Relaxed structures: Sb

Biaxial strain was applied to pure Sb in the (0001) plane. Positive strain is tensile. The atoms and the rest of the lattice relaxed, so that the only stress is the imposed one.

Sb (R-3m), -2% biaxial strain in the (0001) plane, relaxed in PBE:
{"group": "R-3m", "cell": {"a": 4.289, "c": 11.839}, "sites": [["Sb", "6c", 0, 0, 0.2674]]}

Sb (R-3m), -1% biaxial strain in the (0001) plane, relaxed in PBE:
{"group": "R-3m", "cell": {"a": 4.333, "c": 11.673}, "sites": [["Sb", "6c", 0, 0, 0.2674]]}

Sb (R-3m), +1% biaxial strain in the (0001) plane, relaxed in PBE:
{"group": "R-3m", "cell": {"a": 4.42, "c": 11.397}, "sites": [["Sb", "6c", 0, 0, 0.2673]]}

Sb (R-3m), +2% biaxial strain in the (0001) plane, relaxed in PBE:
{"group": "R-3m", "cell": {"a": 4.464, "c": 11.281}, "sites": [["Sb", "6c", 0, 0, 0.2674]]}

Sb (R-3m), +2% biaxial strain in the (0001) plane, other dimensions held, relaxed in PBE:
{"group": "R-3m", "cell": {"a": 4.464, "c": 11.525}, "sites": [["Sb", "6c", 0, 0, 0.2687]]}
